Relaxed structures: Ge2Bi2Te5

One point defect at a time was put into Ge2Bi2Te5: Te vacancy (next to 3 Ge); Li interstitial. The perfect cell has 36 atoms. Its lattice was held, and the atoms relaxed.

Ge2Bi2Te5 (P-3m1), relaxed in r2SCAN+rVV10 (our DFT code):
{"group": "P-3m1", "cell": {"a": 4.267, "c": 17.879}, "sites": [["Bi", "2d", "1/3", "2/3", 0.1177], ["Ge", "2c", 0, 0, 0.3397], ["Te", "1a", 0, 0, 0], ["Te", "2d", "1/3", "2/3", 0.4165], ["Te", "2d", "1/3", "2/3", 0.7824]]}

Ge2Bi2Te5 (P-3m1), relaxed in rVV10 (our DFT code):
{"group": "P-3m1", "cell": {"a": 4.373, "c": 17.988}, "sites": [["Bi", "2d", "1/3", "2/3", 0.1181], ["Ge", "2c", 0, 0, 0.3443], ["Te", "1a", 0, 0, 0], ["Te", "2d", "1/3", "2/3", 0.4219], ["Te", "2d", "1/3", "2/3", 0.7818]]}

Ge2Bi2Te5 (P-3m1), relaxed in rev-vdW-DF2 (CP2K):
{"group": "P-3m1", "cell": {"a": 4.35, "c": 18.006}, "sites": [["Bi", "2d", "1/3", "2/3", 0.1175], ["Ge", "2c", 0, 0, 0.3438], ["Te", "1a", 0, 0, 0], ["Te", "2d", "1/3", "2/3", 0.4229], ["Te", "2d", "1/3", "2/3", 0.7821]]}

A neutral Te vacancy (next to 3 Ge) in Ge2Bi2Te5 (P-3m1), 36-atom cell, relaxed in r2SCAN+rVV10 (our DFT code):
{"group": "P3m1", "cell": {"a": 8.535, "c": 17.879}, "sites": [["Bi", "1a", 0, 0, 0.1155], ["Bi", "1c", "2/3", "1/3", 0.881], ["Bi", "3d", 0.1687, 0.3373, 0.8818], ["Bi", "3d", 0.5032, 0.0064, 0.1188], ["Ge", "1b", "1/3", "2/3", 0.3392], ["Ge", "1b", "1/3", "2/3", 0.6566], ["Ge", "3d", 0.3309, 0.1654, 0.6598], ["Ge", "3d", 0.3499, 0.175, 0.3378], ["Te", "1a", 0, 0, 0.7836], ["Te", "1b", "1/3", "2/3", 0.0059], ["Te", "1c", "2/3", "1/3", 0.2389], ["Te", "1c", "2/3", "1/3", 0.5843], ["Te", "3d", 0.1648, 0.3296, 0.5813], ["Te", "3d", 0.1665, 0.3331, 0.2167], ["Te", "3d", 0.3334, 0.1667, 0.9986], ["Te", "3d", 0.5003, 0.0007, 0.78], ["Te", "3d", 0.5015, 0.0031, 0.4165]]}

A neutral Te vacancy (next to 3 Ge) in Ge2Bi2Te5 (P-3m1), 36-atom cell, relaxed in rVV10 (our DFT code):
{"group": "P3m1", "cell": {"a": 8.747, "c": 17.988}, "sites": [["Bi", "1a", 0, 0, 0.1182], ["Bi", "1c", "2/3", "1/3", 0.8828], ["Bi", "3d", 0.1684, 0.3368, 0.881], ["Bi", "3d", 0.5016, 0.0033, 0.1187], ["Ge", "1b", "1/3", "2/3", 0.3433], ["Ge", "1b", "1/3", "2/3", 0.6518], ["Ge", "3d", 0.3306, 0.1653, 0.6549], ["Ge", "3d", 0.3515, 0.1758, 0.3405], ["Te", "1a", 0, 0, 0.7836], ["Te", "1b", "1/3", "2/3", 0.0069], ["Te", "1c", "2/3", "1/3", 0.2377], ["Te", "1c", "2/3", "1/3", 0.5792], ["Te", "3d", 0.1649, 0.3297, 0.5759], ["Te", "3d", 0.1669, 0.3337, 0.2184], ["Te", "3d", 0.332, 0.166, 0.0002], ["Te", "3d", 0.5015, 0.003, 0.7806], ["Te", "3d", 0.5016, 0.0033, 0.4215]]}

A neutral Te vacancy (next to 3 Ge) in Ge2Bi2Te5 (P-3m1), 36-atom cell, relaxed in rev-vdW-DF2 (CP2K):
{"group": "P3m1", "cell": {"a": 8.701, "c": 18.006}, "sites": [["Bi", "1a", 0, 0, 0.1156], ["Bi", "1c", "2/3", "1/3", 0.8814], ["Bi", "3d", 0.1685, 0.337, 0.882], ["Bi", "3d", 0.5018, 0.0036, 0.1195], ["Ge", "1b", "1/3", "2/3", 0.3426], ["Ge", "1b", "1/3", "2/3", 0.6519], ["Ge", "3d", 0.3301, 0.165, 0.6551], ["Ge", "3d", 0.3475, 0.1738, 0.3412], ["Te", "1a", 0, 0, 0.7838], ["Te", "1b", "1/3", "2/3", 0.0076], ["Te", "1c", "2/3", "1/3", 0.2389], ["Te", "1c", "2/3", "1/3", 0.578], ["Te", "3d", 0.1647, 0.3295, 0.5746], ["Te", "3d", 0.1662, 0.3324, 0.2182], ["Te", "3d", 0.3333, "1/6", 0.9999], ["Te", "3d", 0.5008, 0.0017, 0.7804], ["Te", "3d", 0.5016, 0.0031, 0.422]]}

A neutral Li interstitial in Ge2Bi2Te5 (P-3m1), 36-atom cell, relaxed in r2SCAN+rVV10 (our DFT code):
{"group": "P-3m1", "cell": {"a": 8.535, "c": 17.879}, "sites": [["Bi", "2d", "1/3", "2/3", 0.8851], ["Bi", "6i", 0.167, 0.3341, 0.1168], ["Ge", "2c", 0, 0, 0.328], ["Ge", "6i", 0.0079, 0.504, 0.6652], ["Li", "1b", 0, 0, 0.5], ["Te", "1a", 0, 0, 0], ["Te", "2d", "1/3", "2/3", 0.2179], ["Te", "2d", "1/3", "2/3", 0.5841], ["Te", "3e", 0, 0.5, 0], ["Te", "6i", 0.1661, 0.3322, 0.4095], ["Te", "6i", 0.1674, 0.3348, 0.7834]]}

A neutral Li interstitial in Ge2Bi2Te5 (P-3m1), 36-atom cell, relaxed in rVV10 (our DFT code):
{"group": "P-3m1", "cell": {"a": 8.747, "c": 17.988}, "sites": [["Bi", "2d", "1/3", "2/3", 0.8841], ["Bi", "6i", 0.1671, 0.3342, 0.1172], ["Ge", "2c", 0, 0, 0.3328], ["Ge", "6i", 0.0084, 0.5042, 0.6598], ["Li", "1b", 0, 0, 0.5], ["Te", "1a", 0, 0, 0], ["Te", "2d", "1/3", "2/3", 0.2171], ["Te", "2d", "1/3", "2/3", 0.578], ["Te", "3e", 0, 0.5, 0], ["Te", "6i", 0.1665, 0.3331, 0.4147], ["Te", "6i", 0.1674, 0.3349, 0.7838]]}

A neutral Li interstitial in Ge2Bi2Te5 (P-3m1), 36-atom cell, relaxed in rev-vdW-DF2 (CP2K):
{"group": "P-3m1", "cell": {"a": 8.701, "c": 18.006}, "sites": [["Bi", "2d", "1/3", "2/3", 0.885], ["Bi", "6i", 0.1671, 0.3342, 0.1165], ["Ge", "2c", 0, 0, 0.3306], ["Ge", "6i", 0.0096, 0.5048, 0.6615], ["Li", "1b", 0, 0, 0.5], ["Te", "1a", 0, 0, 0], ["Te", "2d", "1/3", "2/3", 0.2167], ["Te", "2d", "1/3", "2/3", 0.5782], ["Te", "3e", 0, 0.5, 0], ["Te", "6i", 0.1662, 0.3324, 0.4139], ["Te", "6i", 0.1674, 0.3348, 0.7843]]}
